Computed properties of TiHfZr2 (P4/mmm)

TiHfZr2 was built from ScHfZr2 (P4/mmm) by replacing Sc by Ti.

Method
We optimised the atoms and lattice with plane-wave PBEsol in our DFT code, keeping the symmetry. For comparison we relaxed it with the hybrid HSE06 (our DFT code).

Computing times, on virtual CPUs of a shared AMD EPYC server
Method | k-points | One run
PBEsol (our DFT code) | 9×9×9 | 19 s on 1 CPU
r2SCAN (our DFT code) | 9×9×9 | 27 s on 1 CPU
mBEEF (VASP) | 9×9×9 | not given
HSE06 (our DFT code) | 7×7×7 | 26 s on 4 CPUs
HISS+SOC (our DFT code) | 7×7×7 | 1.7 min on 12 CPUs
PBEsol+DMFT (w2dynamics) | 12×12×12 | not given
One run is the wall time to compute the 4-atom cell from scratch, at fixed geometry with those k-points, plus any analysis of its bands, orbitals and charges, which differs between methods. DMFT's k-points and times are for primitive cells, which can have fewer atoms, and one run covers its bands and all the iterations of its loop.

PBEsol: This metal's shear constants change too much with the k-mesh or smearing to give. The plasma energy is the unscreened one, from the bands' slopes on the Fermi surface, which was sampled on a fine grid of its own, and not on the k-mesh. It is not the plasmon's energy, which is shifted by transitions between bands. Among metals that have been measured, Drude fits to optical data mostly come within 10% of such values for simple and noble metals. They are up to about 40% lower for transition metals and their compounds, and lower still for strongly correlated ones. The mean over directions is a root mean square. Spin-orbit coupling can matter with Hf: in tests on metals with 5d elements, it lowered the plasma energy by 5% typically and 17% at most. The resistivity is only the part that phonons cause in a perfect, ordered crystal, by the Boltzmann equation with harmonic phonons and no thermal expansion. In tests, half of 74 compounds measured 1.1 to 2 times r2SCAN's value, or 1.2 to 2.1 times PBEsol's, in part from their defects. A quarter measured more, carbides often several times as much, and a few about a third less than was computed. Spin-orbit coupling is left out, and can matter with Hf: in tests with Ta, W, Re, Ir and Pt, leaving it out put the resistivity 4 to 36% low. With a mean free path under about 3 nm a real metal's resistivity begins to saturate. That is left out, and may be why PBEsol puts titanium's and vanadium's about 25% high. Vanadium's is 60% high in r2SCAN, which makes its coupling too strong. The mean over directions is the inverse of the mean conductivity, and is near a polycrystal's value. HSE06 tends to make a metal's bands too wide and its moments too large, so a GGA is often nearer to measurement.

Structure
data_TiHfZr2
_symmetry_space_group_name_H-M 'P4/mmm'
_symmetry_Int_Tables_number 123
_cell_length_a 4.351
_cell_length_b 4.351
_cell_length_c 4.374
_cell_angle_alpha 90
_cell_angle_beta 90
_cell_angle_gamma 90
loop_
_atom_site_label
_atom_site_fract_x
_atom_site_fract_y
_atom_site_fract_z
Ti1 0 0 0
Zr1 0 0.5 0.5
Hf1 0.5 0.5 0

Stability
At 0 K, PBEsol finds no imaginary vibration in a supercell of 108 atoms, though the machine-learned potential PET-OMat-S finds it unstable, with imaginary vibration in a supercell of 32 atoms (down to 31i cm⁻¹). In PBEsol it is unstable against its elements.

Properties
Method | Formation energy (eV/atom) | Volume per atom (Å³) | Resistivity from phonons at 300 K (mean over directions), in μΩ cm | Drude plasma energy (mean over directions), in eV
PBEsol | 0.077 | 20.71 | 37.7 | 6.10
HSE06 | 0.141 | 21.80 | n/a | n/a

It has no band gap in PBEsol, and the states at the Fermi level are mainly Zr d and Ti d. It has none in HSE06 or HISS+SOC either. Dynamical mean-field theory (PBEsol+DMFT in w2dynamics; U = 3.7 eV and J = 0.57 eV on Ti d) describes the paramagnet at 600 K. Such results depend on U and J. The paramagnet is a Fermi liquid. It has a mass enhancement of 1.1 and no large unscreened d moment.